Relaxed structures: K2H6PbO6

In K2H6PbO6, one O atom in 24 was replaced by P, S or Se. All runs used one cell of 60 atoms, in which the atoms and the lattice relaxed.

K2H6PbO6 (R-3), relaxed in HSE06:
{"group": "R-3", "cell": {"a": 6.83, "c": 12.456}, "sites": [["H", "18f", 0.0046, 0.4405, 0.8068], ["K", "6c", 0, 0, 0.2957], ["O", "18f", 0.0381, 0.5749, 0.7651], ["Pb", "3a", 0, 0, 0]]}

K2H6PbO6 (R-3), relaxed in PBEsol:
{"group": "R-3", "cell": {"a": 6.81, "c": 12.049}, "sites": [["H", "18f", 0.0007, 0.5715, 0.1876], ["K", "6c", 0, 0, 0.298], ["O", "18f", 0.0346, 0.5703, 0.7701], ["Pb", "3a", 0, 0, 0]]}

K2H6PbO6 (R-3), relaxed in r2SCAN+rVV10:
{"group": "R-3", "cell": {"a": 6.566, "c": 12.8}, "sites": [["H", "18f", 0.0046, 0.5541, 0.1948], ["K", "6c", 0, 0, 0.2861], ["O", "18f", 0.0266, 0.5823, 0.7621], ["Pb", "3a", 0, 0, 0]]}

P substituting for O in K2H6PbO6 (R-3), 1 in 24, spin-polarized, relaxed in HSE06:
60
Lattice="6.7642 -4.0065 4.1764 0.049 -8.1618 -4.4062 6.7937 3.9665 -4.2657" pbc="T T T"
H 4.834 -4.799 -7.026
H 8.291 -5.526 -6.9
H 7.209 -2.234 -6.928
O 3.789 -3.879 -5.478
K 6.432 -4.293 -5.147
Pb 6.798 -8.151 -4.438
Pb 3.42 -2.113 -4.237
K 10.329 -6.378 -4.073
K 3.437 -6.23 -3.868
K 6.899 -0.194 -3.924
O 13.176 -6.463 -3.274
O 6.395 -6.353 -3.305
O 5.515 -9.32 -3.162
O 8.548 -8.625 -3.218
P 8.778 -3.647 -3.221
O 9.836 -0.253 -3.245
O 1.715 -8.683 -3.136
O 5.2 -2.59 -3.114
O 5.39 2.784 -3.107
O 2.199 -3.245 -2.873
H 8.327 -9.421 -2.702
H 7.147 -6.239 -2.706
H 10.608 -0.062 -2.683
H 4.987 -8.708 -2.601
H 4.991 -3.374 -2.569
H 11.755 -3.332 -2.649
H 3.809 -0.077 -2.58
H 1.583 -2.638 -2.425
H 8.2 -2.7 -2.321
H 1.972 -4.691 -1.976
H 3.169 -8.071 -1.876
H 5.362 -5.466 -1.948
H 11.945 -5.513 -1.943
H 8.621 0.56 -1.867
H 5.29 1.281 -1.866
H 9.759 -8.044 -1.842
H 8.493 -5.183 -1.779
H 6.372 -1.953 -1.741
O 8.178 -10.954 -1.456
O 4.01 -7.815 -1.462
O 1.788 -5.54 -1.517
O 11.388 -4.915 -1.418
O 4.849 -4.849 -1.397
O 5.053 0.523 -1.303
O 8.083 1.161 -1.324
O 0.42 -1.78 -1.179
O 8.304 -5.841 -1.092
O 7.113 -1.784 -1.131
K 6.805 -8.095 -0.582
K 10.162 -1.991 -0.59
K 3.392 -1.929 -0.498
Pb 3.504 -6 -0.22
K 6.802 -4.084 0.463
O 9.792 -4.292 1.049
O 5.225 -6.495 1.138
H 6.418 -5.968 2.414
H 8.675 -3.38 2.4
H 5.364 -2.642 2.373
O 5.136 -3.459 2.861
Pb 6.786 -4.004 4.152

P substituting for O in K2H6PbO6 (R-3), 1 in 24, spin-polarized, relaxed in PBEsol:
60
Lattice="6.7379 -3.9901 3.9998 0.0202 -8.1595 -4.2064 6.7833 3.9913 -4.0732" pbc="T T T"
O 5.362 -5.315 -7.104
O 8.462 -4.693 -6.951
H 4.768 -4.706 -6.581
H 8.24 -5.56 -6.493
H 7.248 -2.149 -6.535
O 3.764 -3.897 -5.318
K 6.422 -4.232 -4.833
Pb 6.762 -8.128 -4.243
Pb 3.409 -2.114 -4.056
K 10.272 -6.299 -3.91
K 3.408 -6.211 -3.76
K 6.859 -0.146 -3.759
O 6.382 -6.314 -3.08
O 5.451 -9.3 -2.969
O 8.492 -8.654 -2.976
O 13.141 -6.372 -3.042
P 8.758 -3.599 -2.986
O 9.827 -0.186 -3.011
O 5.172 -2.621 -2.874
O 2.151 -3.218 -2.666
H 8.251 -9.499 -2.491
H 7.155 -6.248 -2.457
H 10.651 0.021 -2.48
H 4.877 -8.651 -2.427
H 4.938 -3.454 -2.357
H 11.681 -3.388 -2.432
H 3.866 -0.023 -2.426
H 1.515 -2.58 -2.223
H 8.085 -2.612 -2.099
H 5.368 -5.51 -1.952
H 3.043 -8.077 -1.859
H 11.982 -5.544 -1.949
H 1.928 -4.614 -1.936
H 8.689 0.549 -1.876
H 5.291 1.411 -1.872
H 9.659 -8.065 -1.836
H 8.456 -5.144 -1.761
H 6.264 -1.985 -1.758
O 3.927 -7.821 -1.472
O 1.729 -5.513 -1.511
O 4.84 -4.859 -1.398
O 11.39 -4.919 -1.437
O 5.059 0.583 -1.356
O 8.116 1.168 -1.332
O 0.406 -1.788 -1.176
O 7.064 -1.777 -1.179
O 8.239 -5.85 -1.094
K 6.757 -8.074 -0.507
K 10.128 -1.911 -0.515
K 3.364 -1.896 -0.426
Pb 6.784 -12.128 -0.222
Pb 3.465 -5.985 -0.197
K 6.773 -4.073 0.411
O 9.776 -4.24 1.048
O 5.184 -6.533 1.201
H 8.703 -3.422 2.196
H 5.357 -2.536 2.19
H 6.324 -5.992 2.263
O 5.118 -3.4 2.658
O 8.142 -2.794 2.738

P substituting for O in K2H6PbO6 (R-3), 1 in 24, spin-polarized, relaxed in r2SCAN:
60
Lattice="6.6151 -3.8911 4.3062 0.0242 -7.8985 -4.4777 6.6569 3.8862 -4.3866" pbc="T T T"
H 4.726 -4.714 -7.197
H 8.189 -5.288 -7.088
H 7.006 -2.094 -7.073
O 7.935 -6.646 -5.781
O 8.287 -1.524 -5.839
O 3.745 -3.769 -5.63
K 6.382 -4.13 -5.357
Pb 6.621 -7.854 -4.489
Pb 3.341 -2.024 -4.359
K 10.108 -6.199 -4.04
K 6.717 -0.111 -3.929
K 3.338 -5.967 -3.839
O 8.403 -8.317 -3.283
O 12.834 -6.19 -3.32
O 6.167 -6.062 -3.343
P 8.56 -3.565 -3.257
O 9.542 -0.147 -3.303
O 1.755 -8.385 -3.234
O 5.162 -2.466 -3.241
O 5.313 2.622 -3.226
O 2.149 -3.254 -3.017
H 8.166 -9.093 -2.74
H 6.918 -5.97 -2.733
H 4.937 -3.227 -2.667
H 11.553 -3.184 -2.718
H 10.313 0.027 -2.731
H 4.855 -8.496 -2.64
H 3.679 -0.025 -2.643
H 1.544 -2.648 -2.548
H 8.041 -2.599 -2.343
H 1.833 -4.596 -1.965
H 3.119 -7.855 -1.87
H 9.558 -7.805 -1.863
H 5.214 -5.193 -1.903
H 11.683 -5.234 -1.948
H 8.423 0.648 -1.875
H 5.134 1.246 -1.882
H 6.271 -1.886 -1.774
H 8.244 -4.978 -1.749
O 7.977 -10.502 -1.403
O 3.955 -7.617 -1.429
O 11.13 -4.64 -1.407
O 11.615 0.483 -1.393
O 4.699 -4.584 -1.34
O 4.875 0.515 -1.288
O 0.48 -1.774 -1.216
O 8.049 -5.64 -1.059
O 6.995 -1.741 -1.135
K 9.967 -1.918 -0.674
K 6.637 -7.902 -0.633
K 3.345 -1.908 -0.616
Pb 3.397 -5.819 -0.163
Pb 0.041 -0.007 -0.034
K 6.64 -3.911 0.579
O 9.522 -4.101 1.091
O 5.164 -6.278 1.17
O 5.341 -1.201 1.248
H 6.332 -5.816 2.488
H 8.503 -3.182 2.513
H 5.189 -2.603 2.476

P substituting for O in K2H6PbO6 (R-3), 1 in 24, spin-polarized, relaxed in r2SCAN+rVV10:
60
Lattice="6.5439 -3.8414 4.2966 0.0121 -7.7906 -4.4422 6.5914 3.8534 -4.3708" pbc="T T T"
H 4.668 -4.644 -7.139
H 8.117 -5.206 -7.04
H 6.928 -2.027 -7.015
O 8.167 -1.486 -5.786
O 7.847 -6.527 -5.734
O 3.71 -3.725 -5.619
K 6.329 -4.05 -5.332
Pb 6.536 -7.733 -4.448
Pb 3.305 -1.99 -4.342
K 9.997 -6.112 -3.992
K 6.629 -0.077 -3.883
K 3.289 -5.864 -3.795
O 12.685 -6.074 -3.277
O 6.083 -5.949 -3.295
O 9.429 -0.105 -3.264
O 1.749 -8.27 -3.206
O 8.314 -8.205 -3.248
P 8.463 -3.516 -3.23
O 5.121 -2.429 -3.227
O 5.261 2.583 -3.215
O 2.121 -3.233 -3.016
H 8.071 -8.981 -2.702
H 6.832 -5.87 -2.68
H 11.444 -3.137 -2.69
H 10.204 0.068 -2.694
H 4.777 -8.389 -2.601
H 4.893 -3.188 -2.65
H 3.643 0.002 -2.62
H 1.521 -2.624 -2.538
H 7.943 -2.553 -2.309
H 3.067 -7.757 -1.857
H 9.446 -7.717 -1.855
H 5.151 -5.103 -1.885
H 11.571 -5.142 -1.941
H 1.784 -4.532 -1.94
H 8.345 0.66 -1.87
H 5.066 1.257 -1.876
H 6.197 -1.859 -1.778
H 8.138 -4.893 -1.731
O 7.889 -10.341 -1.377
O 3.903 -7.526 -1.41
O 11.018 -4.55 -1.393
O 11.487 0.492 -1.389
O 4.64 -4.492 -1.317
O 4.804 0.526 -1.28
O 0.488 -1.769 -1.218
O 6.919 -1.72 -1.132
O 7.94 -5.556 -1.041
K 9.866 -1.883 -0.679
K 6.561 -7.808 -0.629
K 3.321 -1.89 -0.63
Pb 3.354 -5.738 -0.14
Pb 0.047 -0.008 -0.034
K 6.564 -3.842 0.602
O 9.415 -4.023 1.1
O 5.125 -6.199 1.179
O 5.281 -1.2 1.248
H 6.268 -5.758 2.473
H 8.429 -3.13 2.504
H 5.126 -2.558 2.463

S substituting for O in K2H6PbO6 (R-3), 1 in 24, relaxed in r2SCAN:
60
Lattice="6.825 -3.927 4.3449 0.0022 -7.7426 -4.2325 6.7988 3.9094 -4.3172" pbc="T T T"
H 8.337 -5.119 -6.805
H 4.94 -4.517 -6.841
H 7.207 -1.887 -6.768
O 8.081 -6.547 -5.534
O 3.843 -3.684 -5.507
K 6.608 -3.891 -4.956
Pb 0.067 -7.721 -4.245
Pb 6.789 -7.653 -4.204
Pb 3.396 -1.943 -4.229
K 6.943 0.02 -3.813
K 10.286 -5.918 -3.744
K 3.385 -5.821 -3.64
O 8.587 -8.337 -3.194
O 9.822 -0.075 -3.053
O 5.551 2.651 -3.108
O 1.793 -8.257 -3.031
O 13.229 -6.016 -2.957
O 6.366 -5.916 -2.998
O 2.163 -3.202 -2.956
O 5.095 -2.513 -2.972
S 8.755 -3.303 -2.916
H 8.324 -9.047 -2.574
H 11.833 -3.179 -2.573
H 1.566 -2.599 -2.464
H 3.779 0.033 -2.508
H 10.614 0.087 -2.506
H 5.011 -8.368 -2.433
H 7.15 -5.759 -2.44
H 4.839 -3.303 -2.446
H 6.085 -1.985 -1.936
H 1.97 -4.502 -1.803
H 7.645 -2.181 -1.794
H 8.689 0.607 -1.804
H 5.329 1.297 -1.806
H 3.175 -7.787 -1.724
H 9.86 -7.788 -1.676
H 5.291 -5.17 -1.698
H 12.096 -5.233 -1.65
H 8.618 -4.781 -1.548
O 4.014 -7.544 -1.291
O 1.732 -5.294 -1.274
O 6.851 -1.808 -1.285
O 4.738 -4.566 -1.161
O 0.466 -1.731 -1.241
O 11.959 0.521 -1.224
O 5.071 0.558 -1.217
O 8.16 -10.36 -1.138
O 11.582 -4.648 -1.056
O 8.385 -5.548 -0.98
K 10.467 -2.011 -0.549
K 3.445 -1.935 -0.524
K 6.859 -7.802 -0.449
Pb 3.439 -5.817 0.037
K 6.779 -3.933 0.655
O 5.573 -1.214 1.233
O 5.284 -6.28 1.265
O 9.806 -4.083 1.304
H 6.504 -5.831 2.539
H 8.724 -3.207 2.553
H 5.401 -2.598 2.571

S substituting for O in K2H6PbO6 (R-3), 1 in 24, relaxed in r2SCAN+rVV10 (doubtful: it relaxed to a cell whose proportions differ from the given one's by over 8%):
60
Lattice="6.7323 -3.8761 4.3316 0.007 -7.6497 -4.2348 6.708 3.8538 -4.3114" pbc="T T T"
H 8.251 -5.068 -6.791
H 4.864 -4.479 -6.833
H 7.107 -1.859 -6.765
O 8.393 -1.386 -5.581
O 7.989 -6.439 -5.524
O 3.802 -3.659 -5.519
K 6.534 -3.839 -4.985
Pb 0.08 -7.631 -4.249
Pb 6.697 -7.56 -4.208
Pb 3.352 -1.924 -4.237
K 6.838 0.006 -3.779
K 10.164 -5.871 -3.723
K 3.352 -5.751 -3.628
O 8.49 -8.236 -3.191
O 9.681 -0.066 -3.05
O 5.468 2.596 -3.104
O 1.798 -8.152 -3.029
O 13.04 -5.937 -2.976
O 6.252 -5.829 -3.01
O 2.128 -3.189 -2.969
O 5.049 -2.481 -2.983
S 8.629 -3.287 -2.919
H 8.228 -8.948 -2.57
H 11.694 -3.162 -2.566
H 7.037 -5.672 -2.451
H 4.791 -3.27 -2.453
H 1.538 -2.587 -2.466
H 3.721 0.046 -2.514
H 10.474 0.098 -2.502
H 4.933 -8.284 -2.431
H 6.008 -1.963 -1.936
H 1.925 -4.455 -1.811
H 7.567 -2.168 -1.788
H 8.582 0.621 -1.808
H 5.234 1.281 -1.817
H 3.141 -7.709 -1.726
H 9.724 -7.72 -1.697
H 11.947 -5.161 -1.676
H 5.231 -5.094 -1.702
H 8.481 -4.722 -1.557
O 3.979 -7.473 -1.283
O 6.773 -1.791 -1.275
O 8.072 -10.215 -1.153
O 4.684 -4.487 -1.157
O 0.489 -1.732 -1.232
O 4.977 0.539 -1.228
O 11.786 0.501 -1.234
O 11.436 -4.576 -1.078
O 8.244 -5.491 -0.988
K 10.327 -1.972 -0.58
K 3.395 -1.912 -0.551
K 6.753 -7.714 -0.483
Pb 3.398 -5.747 0.034
K 6.704 -3.871 0.665
O 5.484 -1.222 1.227
O 5.233 -6.205 1.265
O 9.66 -4.014 1.275
H 6.438 -5.776 2.524
H 8.625 -3.156 2.532
H 5.316 -2.563 2.55

Se substituting for O in K2H6PbO6 (R-3), 1 in 24, relaxed in HSE06:
60
Lattice="7.0471 -4.0952 4.1946 0.008 -8.0888 -4.1082 7.0526 4.0895 -4.208" pbc="T T T"
O 6.737 -2.259 -7.049
H 5.091 -4.594 -6.666
H 8.518 -5.399 -6.613
H 7.57 -2.039 -6.578
O 3.912 -3.784 -5.308
K 6.672 -4.135 -4.724
Pb 0.05 -8.058 -4.121
Pb 7.044 -7.996 -4.089
Pb 3.541 -2.027 -4.045
K 10.621 -6.092 -3.852
K 7.277 -0.005 -3.924
K 3.493 -6.112 -3.69
O 8.803 -8.745 -3.092
O 10.298 -0.126 -3.038
O 5.709 2.916 -3.025
O 5.795 -9.208 -2.863
O 1.721 -8.695 -2.906
O 6.752 -6.251 -2.89
Se 9.044 -3.377 -2.878
O 3.212 -0.233 -2.871
O 5.192 -2.674 -2.789
O 2.253 -3.149 -2.736
H 8.54 -9.483 -2.512
H 12.163 -3.298 -2.542
H 11.083 0.038 -2.487
H 5.187 -8.609 -2.357
H 4.025 -0.01 -2.383
H 7.531 -6.122 -2.322
H 4.968 -3.496 -2.298
H 1.619 -2.541 -2.308
H 6.208 -2.085 -1.878
H 3.203 -8.056 -1.762
H 2.155 -4.599 -1.835
H 8.994 0.498 -1.811
H 5.62 1.4 -1.795
H 5.529 -5.495 -1.745
H 7.784 -2.17 -1.725
H 10.162 -8.034 -1.643
H 12.492 -5.563 -1.612
H 9 -5.023 -1.52
O 4.065 -7.785 -1.403
O 1.952 -5.453 -1.398
O 8.344 1.082 -1.368
O 8.419 -10.951 -1.17
O 4.96 -4.887 -1.234
O 6.98 -1.835 -1.247
O 5.36 0.667 -1.207
O 8.774 -5.783 -0.953
O 11.966 -4.969 -1.046
K 10.793 -2.132 -0.424
K 3.565 -1.962 -0.351
K 7.16 -8.122 -0.309
Pb 3.591 -6.043 -0.058
K 6.99 -4.16 0.522
O 5.396 -6.59 1.199
H 6.611 -6.027 2.422
H 9.006 -3.454 2.438
H 5.669 -2.641 2.451
O 5.413 -3.445 2.938
O 7.406 -5.823 2.958

Se substituting for O in K2H6PbO6 (R-3), 1 in 24, relaxed in r2SCAN:
60
Lattice="6.8482 -3.9506 4.36 0.0071 -7.7879 -4.254 6.8356 3.9357 -4.353" pbc="T T T"
H 8.381 -5.15 -6.857
H 4.954 -4.538 -6.92
H 7.253 -1.913 -6.819
O 3.854 -3.693 -5.533
K 6.564 -3.947 -5.032
Pb 0.086 -7.77 -4.268
Pb 6.809 -7.692 -4.234
Pb 3.417 -1.952 -4.24
K 7.008 -0.003 -3.876
K 10.352 -6.013 -3.805
K 3.4 -5.858 -3.664
O 8.626 -8.383 -3.255
O 5.573 2.681 -3.152
O 9.898 -0.053 -3.117
O 1.8 -8.314 -3.045
O 13.296 -6.071 -2.987
O 6.399 -5.949 -3.039
Se 8.759 -3.35 -2.959
O 5.114 -2.527 -2.988
O 2.196 -3.196 -2.944
H 8.369 -9.087 -2.628
H 11.902 -3.177 -2.634
H 10.682 0.1 -2.556
H 7.178 -5.81 -2.471
H 4.861 -3.32 -2.464
H 1.59 -2.594 -2.465
H 3.786 0.038 -2.531
H 5.049 -8.389 -2.435
H 6.059 -1.99 -1.954
H 2.007 -4.506 -1.837
H 8.711 0.592 -1.83
H 5.349 1.3 -1.826
H 3.218 -7.822 -1.725
H 9.889 -7.816 -1.677
H 12.135 -5.273 -1.658
H 5.336 -5.189 -1.728
H 7.614 -2.156 -1.744
H 8.631 -4.872 -1.521
O 4.066 -7.565 -1.319
O 1.78 -5.308 -1.316
O 6.802 -1.811 -1.264
O 12.04 0.529 -1.257
O 8.091 1.178 -1.339
O 4.792 -4.583 -1.185
O 0.476 -1.739 -1.238
O 5.08 0.581 -1.219
O 8.204 -10.425 -1.141
O 11.633 -4.689 -1.055
O 8.402 -5.629 -0.942
K 10.552 -2.03 -0.569
K 3.474 -1.923 -0.515
K 6.885 -7.867 -0.438
Pb 3.487 -5.821 0.004
K 6.815 -3.959 0.658
O 5.329 -6.298 1.26
O 9.843 -4.103 1.288
O 5.604 -1.193 1.253
H 6.544 -5.854 2.545
H 8.759 -3.221 2.563
H 5.445 -2.612 2.58

Se substituting for O in K2H6PbO6 (R-3), 1 in 24, relaxed in r2SCAN+rVV10 (doubtful: it relaxed to a cell whose proportions differ from the given one's by over 8%):
60
Lattice="6.753 -3.8945 4.3441 0.0074 -7.6871 -4.249 6.7487 3.8839 -4.3469" pbc="T T T"
H 4.88 -4.494 -6.908
H 8.297 -5.083 -6.837
H 7.158 -1.872 -6.805
O 8.003 -6.488 -5.573
O 3.812 -3.658 -5.549
K 6.496 -3.887 -5.058
Pb 3.369 -1.927 -4.252
Pb 6.713 -7.585 -4.231
K 10.231 -5.956 -3.778
K 6.901 0.001 -3.834
K 3.366 -5.772 -3.643
O 8.524 -8.27 -3.247
O 5.498 2.625 -3.152
O 9.754 -0.037 -3.101
O 1.803 -8.194 -3.035
O 13.108 -5.975 -2.998
O 6.281 -5.85 -3.036
Se 8.636 -3.332 -2.962
O 2.168 -3.188 -2.961
O 5.068 -2.49 -3.006
H 8.264 -8.975 -2.619
H 11.765 -3.149 -2.621
H 7.06 -5.713 -2.466
H 4.811 -3.278 -2.473
H 1.566 -2.587 -2.473
H 3.732 0.058 -2.536
H 10.542 0.12 -2.544
H 4.966 -8.3 -2.431
H 5.981 -1.959 -1.959
H 1.954 -4.455 -1.839
H 8.608 0.613 -1.83
H 5.258 1.291 -1.839
H 3.174 -7.735 -1.723
H 9.746 -7.739 -1.699
H 11.988 -5.187 -1.683
H 5.271 -5.103 -1.725
H 7.536 -2.135 -1.74
H 8.48 -4.805 -1.524
O 4.023 -7.485 -1.31
O 1.724 -5.248 -1.303
O 6.722 -1.784 -1.26
O 11.871 0.519 -1.273
O 4.733 -4.494 -1.176
O 0.501 -1.737 -1.232
O 4.99 0.568 -1.233
O 8.108 -10.265 -1.149
O 11.487 -4.604 -1.076
O 8.248 -5.565 -0.946
K 10.407 -1.983 -0.601
K 6.775 -7.772 -0.469
K 3.424 -1.9 -0.546
Pb 3.443 -5.746 0.009
Pb 0.086 0.014 -0.016
K 6.736 -3.882 0.669
O 5.516 -1.203 1.241
O 5.277 -6.215 1.266
O 9.694 -4.024 1.262
H 6.475 -5.794 2.529
H 8.658 -3.164 2.544
H 5.359 -2.569 2.555
